Relaxed structures: PbCd5S6

In PbCd5S6, one S atom in 12 (site 1 of 6) was replaced by P or As. All runs used one cell of 24 atoms, in which the atoms and the lattice relaxed.

P substituting for S (site 1 of 6) in PbCd5S6 (Pm), 1 in 12, spin-polarized, relaxed in r2SCAN:
24
Lattice="-7.3258 4.2245 -0.0186 7.3258 4.2245 0.0186 -0.0265 -4.2245 -10.3859" pbc="T T T"
S -4.918 0.002 -9.709
S 2.407 -0.002 -9.69
S -1.262 -2.112 -9.535
S -1.276 2.112 -9.53
Cd -1.22 -2.112 -7.016
Cd -1.268 2.112 -6.984
Pb -4.863 -0.011 -6.935
Pb 2.462 0.011 -6.916
S -2.258 -0.021 -6.014
S -2.258 4.245 -6.014
S -6.255 2.112 -5.928
S 1.032 2.112 -5.858
Cd -2.462 0.061 -3.399
Cd -2.462 4.163 -3.399
Cd 1.261 6.337 -3.267
Cd 1.179 2.112 -3.247
P -3.664 2.112 -2.695
S 3.67 2.112 -2.668
S -0.037 -0.017 -2.554
S -0.037 4.241 -2.554
Cd -3.625 2.112 -0.215
Cd 3.679 2.112 -0.127
Cd -0.047 4.22 -0.023
Cd 7.279 4.229 -0.005

P substituting for S (site 1 of 6) in PbCd5S6 (Pm), 1 in 12, spin-polarized, relaxed in PBEsol (doubtful):
24
Lattice="-7.2692 4.175 -0.0164 7.2692 4.175 0.0164 -0.0235 -4.175 -10.3046" pbc="T T T"
S -4.885 0.002 -9.632
S 2.384 -0.002 -9.616
S -1.261 -2.088 -9.469
S -1.27 2.088 -9.461
Cd -1.222 -2.088 -6.977
Pb -4.816 0.01 -6.873
Pb 2.453 -0.01 -6.856
Cd -1.244 2.088 -6.937
S -2.223 -0.016 -5.956
S -2.223 4.192 -5.956
S -6.245 2.088 -5.855
S 1.04 2.088 -5.824
Cd -2.431 0.057 -3.378
Cd -2.431 4.118 -3.378
Cd 1.177 2.088 -3.238
Cd 1.249 6.263 -3.244
P -3.636 2.088 -2.667
S 3.645 2.088 -2.647
S -0.035 -0.013 -2.533
S -0.035 4.188 -2.533
Cd -3.609 2.088 -0.203
Cd 3.642 2.088 -0.123
Cd -0.046 4.171 -0.022
Cd 7.224 4.18 -0.005

As substituting for S (site 1 of 6) in PbCd5S6 (Pm), 1 in 12, relaxed in r2SCAN:
24
Lattice="-7.3869 4.1986 -0.0082 7.3869 4.1986 0.0082 -0.0118 -4.1986 -10.4656" pbc="T T T"
S -4.966 0.013 -9.785
S 2.421 -0.013 -9.777
S -1.264 -2.099 -9.597
S -1.287 2.099 -9.592
Cd -1.215 -2.099 -7.079
Pb -4.896 0.007 -6.98
Pb 2.491 -0.007 -6.972
Cd -1.241 2.099 -7.029
S -2.26 -0.021 -6.066
S -2.26 4.219 -6.066
S -6.339 2.099 -5.94
S 1.061 2.099 -5.901
Cd -2.416 0.011 -3.48
Cd -2.416 4.188 -3.48
Cd 1.208 2.099 -3.3
Cd 1.215 6.298 -3.32
As -3.7 2.099 -2.698
S 3.705 2.099 -2.69
S -0.035 -0.002 -2.553
S -0.035 4.2 -2.553
Cd -3.669 2.099 -0.135
Cd 3.707 2.099 -0.132
Cd -0.049 4.198 -0.012
Cd 7.338 4.199 -0.004

As substituting for S (site 1 of 6) in PbCd5S6 (Pm), 1 in 12, relaxed in PBEsol:
24
Lattice="-7.3033 4.1651 -0.0038 7.3033 4.1651 0.0038 -0.0055 -4.1651 -10.3834" pbc="T T T"
S -4.889 0.013 -9.711
S 2.414 -0.013 -9.707
S -1.232 -2.083 -9.525
S -1.255 2.083 -9.517
Cd -1.205 -2.083 -7.029
Cd -1.234 2.083 -6.979
Pb -4.849 0.008 -6.924
Pb 2.454 -0.008 -6.92
S -2.237 -0.021 -6.017
S -2.237 4.186 -6.017
S -6.277 2.083 -5.872
S 1.039 2.083 -5.845
Cd -2.39 0.003 -3.459
Cd -2.39 4.163 -3.459
Cd 1.194 2.083 -3.275
Cd 1.195 6.248 -3.294
As -3.649 2.083 -2.671
S 3.666 2.083 -2.669
S -0.034 -0.002 -2.531
S -0.034 4.167 -2.531
Cd -3.619 2.083 -0.122
Cd 3.673 2.083 -0.132
Cd -0.038 4.165 -0.011
Cd 7.265 4.165 -0.007
